Relaxed structures: In3GaO6

One point defect at a time was put into In3GaO6: In vacancy (site 1 of 3); In vacancy (site 2 of 3); In vacancy (site 3 of 3). The perfect cell has 40 atoms. Its lattice was held, and the atoms relaxed.

A neutral In vacancy (site 1 of 3) in In3GaO6 (R3), 40-atom cell, spin-polarized, relaxed in PBE (VASP):
{"group": "R3", "cell": {"a": 10.909, "c": 14.448}, "sites": [["Ga", "3a", 0, 0, 0.8426], ["Ga", "9b", 0.0059, 0.5011, 0.8517], ["In", "3a", 0, 0, 0.1386], ["In", "3a", 0, 0, 0.3567], ["In", "9b", 0.0023, 0.5014, 0.6386], ["In", "9b", 0.0047, 0.5034, 0.1423], ["In", "9b", 0.0142, 0.5051, 0.3574], ["O", "9b", 0.0029, 0.3166, 0.584], ["O", "9b", 0.0034, 0.7991, 0.58], ["O", "9b", 0.0061, 0.6469, 0.7518], ["O", "9b", 0.0109, 0.8533, 0.2476], ["O", "9b", 0.018, 0.1924, 0.0869], ["O", "9b", 0.1477, 0.0007, 0.7625], ["O", "9b", 0.1717, 0.1513, 0.9173], ["O", "9b", 0.1723, 0.478, 0.0877]]}

A neutral In vacancy (site 2 of 3) in In3GaO6 (R3), 40-atom cell, spin-polarized, relaxed in PBE (VASP):
{"group": "R3", "cell": {"a": 10.909, "c": 14.448}, "sites": [["Ga", "3a", 0, 0, 0.854], ["Ga", "9b", 0.1685, 0.3374, 0.1887], ["In", "3a", 0, 0, 0.1623], ["In", "3a", 0, 0, 0.6394], ["In", "9b", 0.1666, 0.336, 0.6903], ["In", "9b", 0.1669, 0.8257, 0.9711], ["In", "9b", 0.167, 0.8303, 0.4749], ["O", "9b", 0.0012, 0.6471, 0.7493], ["O", "9b", 0.0056, 0.1456, 0.7534], ["O", "9b", 0.0066, 0.3223, 0.5849], ["O", "9b", 0.0084, 0.8239, 0.5789], ["O", "9b", 0.0193, 0.8459, 0.2439], ["O", "9b", 0.0217, 0.1895, 0.0884], ["O", "9b", 0.1528, 0.4549, 0.0903], ["O", "9b", 0.1718, 0.1541, 0.9148]]}

A neutral In vacancy (site 3 of 3) in In3GaO6 (R3), 40-atom cell, spin-polarized, relaxed in PBE (VASP):
{"group": "R3", "cell": {"a": 10.909, "c": 14.448}, "sites": [["Ga", "3a", 0, 0, 0.8534], ["Ga", "9b", 0.0025, 0.5055, 0.8551], ["In", "3a", 0, 0, 0.3327], ["In", "3a", 0, 0, 0.6393], ["In", "9b", 0.001, 0.502, 0.3591], ["In", "9b", 0.0023, 0.4992, 0.1425], ["In", "9b", 0.0034, 0.5022, 0.6358], ["O", "9b", 0.0029, 0.1442, 0.7554], ["O", "9b", 0.0036, 0.6472, 0.7563], ["O", "9b", 0.0047, 0.3165, 0.5823], ["O", "9b", 0.0065, 0.8212, 0.5821], ["O", "9b", 0.0133, 0.8417, 0.252], ["O", "9b", 0.0293, 0.2198, 0.0881], ["O", "9b", 0.1718, 0.1488, 0.9179], ["O", "9b", 0.1742, 0.4823, 0.0841]]}
